Relaxed structures: Ba2TiSnO6

In Ba2TiSnO6, a fraction x of the Ba atoms was replaced by Ca. Every composition used one cell of 10 atoms with 2 of these sites, and the atoms and the lattice relaxed.

Ba2TiSnO6 (Fm-3m), relaxed in MS2 (VASP):
{"group": "Fm-3m", "cell": {"a": 8.121}, "sites": [["Ba", "8c", 0.25, 0.25, 0.25], ["O", "24e", 0, 0, 0.2558], ["Sn", "4a", 0, 0, 0], ["Ti", "4b", 0, 0, 0.5]]}

Ba2TiSnO6 (Fm-3m), relaxed in mBEEF (VASP):
{"group": "Fm-3m", "cell": {"a": 8.144}, "sites": [["Ba", "8c", 0.25, 0.25, 0.25], ["O", "24e", 0, 0, 0.244], ["Sn", "4b", 0, 0, 0.5], ["Ti", "4a", 0, 0, 0]]}

Ba2TiSnO6 (Fm-3m), relaxed in vdW-DF2 (SIESTA):
{"group": "Fm-3m", "cell": {"a": 8.389}, "sites": [["Ba", "8c", 0.25, 0.25, 0.25], ["O", "24e", 0, 0, 0.2422], ["Sn", "4b", 0, 0, 0.5], ["Ti", "4a", 0, 0, 0]]}

BaCaTiSnO6 (F-43m), unstable to distortion according to a learned potential, relaxed in PBEsol (our DFT code):
{"group": "F-43m", "cell": {"a": 7.983}, "sites": [["Ba", "4c", 0.25, 0.25, 0.25], ["Ca", "4d", 0.25, 0.25, 0.75], ["O", "24f", 0, 0, 0.2439], ["Sn", "4b", 0, 0, 0.5], ["Ti", "4a", 0, 0, 0]]}

BaCaTiSnO6 (F-43m), unstable to distortion according to a learned potential, relaxed in r2SCAN (our DFT code):
{"group": "F-43m", "cell": {"a": 8.005}, "sites": [["Ba", "4b", 0, 0, 0.5], ["Ca", "4a", 0, 0, 0], ["O", "24g", 0.0056, 0.25, 0.75], ["Sn", "4c", 0.25, 0.25, 0.25], ["Ti", "4d", 0.25, 0.25, 0.75]]}

BaCaTiSnO6 (F-43m), unstable to distortion according to a learned potential, relaxed in LDA (GPAW):
{"group": "F-43m", "cell": {"a": 7.912}, "sites": [["Ba", "4c", 0.25, 0.25, 0.25], ["Ca", "4d", 0.25, 0.25, 0.75], ["O", "24f", 0, 0, 0.2445], ["Sn", "4b", 0, 0, 0.5], ["Ti", "4a", 0, 0, 0]]}

BaCaTiSnO6 (F-43m), unstable to distortion according to a learned potential, relaxed in MS2 (VASP):
{"group": "F-43m", "cell": {"a": 8.013}, "sites": [["Ba", "4b", 0, 0, 0.5], ["Ca", "4a", 0, 0, 0], ["O", "24g", 0.0055, 0.25, 0.75], ["Sn", "4c", 0.25, 0.25, 0.25], ["Ti", "4d", 0.25, 0.25, 0.75]]}

BaCaTiSnO6 (F-43m), unstable to distortion according to a learned potential, relaxed in mBEEF (VASP):
{"group": "F-43m", "cell": {"a": 8.023}, "sites": [["Ba", "4b", 0, 0, 0.5], ["Ca", "4a", 0, 0, 0], ["O", "24g", 0.0058, 0.25, 0.75], ["Sn", "4c", 0.25, 0.25, 0.25], ["Ti", "4d", 0.25, 0.25, 0.75]]}

BaCaTiSnO6 (F-43m), unstable to distortion according to a learned potential, relaxed in HISS (our DFT code):
{"group": "F-43m", "cell": {"a": 7.945}, "sites": [["Ba", "4c", 0.25, 0.25, 0.25], ["Ca", "4d", 0.25, 0.25, 0.75], ["O", "24f", 0, 0, 0.2445], ["Sn", "4b", 0, 0, 0.5], ["Ti", "4a", 0, 0, 0]]}

BaCaTiSnO6 (F-43m), unstable to distortion according to a learned potential, relaxed in vdW-DF2 (SIESTA):
{"group": "F-43m", "cell": {"a": 8.248}, "sites": [["Ba", "4b", 0, 0, 0.5], ["Ca", "4a", 0, 0, 0], ["O", "24g", 0.0072, 0.25, 0.75], ["Sn", "4c", 0.25, 0.25, 0.25], ["Ti", "4d", 0.25, 0.25, 0.75]]}

Ca2TiSnO6 (Fm-3m), unstable to distortion according to a learned potential, relaxed in HSE06 (our DFT code):
{"group": "Fm-3m", "cell": {"a": 7.857}, "sites": [["Ca", "8c", 0.25, 0.25, 0.25], ["O", "24e", 0, 0, 0.2444], ["Sn", "4b", 0, 0, 0.5], ["Ti", "4a", 0, 0, 0]]}

Ca2TiSnO6 (Fm-3m), unstable to distortion according to a learned potential, relaxed in LDA (GPAW):
{"group": "Fm-3m", "cell": {"a": 7.783}, "sites": [["Ca", "8c", 0.25, 0.25, 0.25], ["O", "24e", 0, 0, 0.2552], ["Sn", "4a", 0, 0, 0], ["Ti", "4b", 0, 0, 0.5]]}

Ca2TiSnO6 (Fm-3m), unstable to distortion according to a learned potential, relaxed in MS2 (VASP):
{"group": "Fm-3m", "cell": {"a": 7.892}, "sites": [["Ca", "8c", 0.25, 0.25, 0.25], ["O", "24e", 0, 0, 0.2552], ["Sn", "4a", 0, 0, 0], ["Ti", "4b", 0, 0, 0.5]]}

Ca2TiSnO6 (Fm-3m), unstable to distortion according to a learned potential, relaxed in mBEEF (VASP):
{"group": "Fm-3m", "cell": {"a": 7.892}, "sites": [["Ca", "8c", 0.25, 0.25, 0.25], ["O", "24e", 0, 0, 0.2444], ["Sn", "4b", 0, 0, 0.5], ["Ti", "4a", 0, 0, 0]]}

Ca2TiSnO6 (Fm-3m), unstable to distortion according to a learned potential, relaxed in HISS (our DFT code):
{"group": "Fm-3m", "cell": {"a": 7.82}, "sites": [["Ca", "8c", 0.25, 0.25, 0.25], ["O", "24e", 0, 0, 0.2553], ["Sn", "4a", 0, 0, 0], ["Ti", "4b", 0, 0, 0.5]]}
